Relaxed structures: InAlPAs

In InAlPAs, every P atom was replaced by N or Sb. Each began in the structure of InAlPAs, and the atoms and the lattice relaxed within its symmetry.

InAlPAs (Pmm2), relaxed in WC (GPAW):
{"group": "Pmm2", "cell": {"a": 4.064, "b": 4.091, "c": 5.768}, "sites": [["Al", "1b", 0, 0.5, 0.2582], ["As", "1a", 0, 0, 0.0214], ["In", "1c", 0.5, 0, 0.741], ["P", "1d", 0.5, 0.5, 0.4794]]}

InAlPAs (Pmm2), relaxed in r2SCAN+D3(BJ) (GPAW):
{"group": "Pmm2", "cell": {"a": 4.054, "b": 4.08, "c": 5.765}, "sites": [["Al", "1b", 0, 0.5, 0.2577], ["As", "1a", 0, 0, 0.0221], ["In", "1c", 0.5, 0, 0.7415], ["P", "1d", 0.5, 0.5, 0.4787]]}

InAlSbAs (Pmm2), relaxed in WC (GPAW):
{"group": "Pmm2", "cell": {"a": 4.293, "b": 4.332, "c": 6.091}, "sites": [["Al", "1c", 0.5, 0, 0.7673], ["As", "1a", 0, 0, 0.9819], ["In", "1b", 0, 0.5, 0.232], ["Sb", "1d", 0.5, 0.5, 0.5188]]}

InAlSbAs (Pmm2), relaxed in r2SCAN+D3(BJ) (GPAW):
{"group": "Pmm2", "cell": {"a": 4.281, "b": 4.323, "c": 6.093}, "sites": [["Al", "1c", 0.5, 0, 0.7674], ["As", "1a", 0, 0, 0.9814], ["In", "1b", 0, 0.5, 0.2318], ["Sb", "1d", 0.5, 0.5, 0.5194]]}
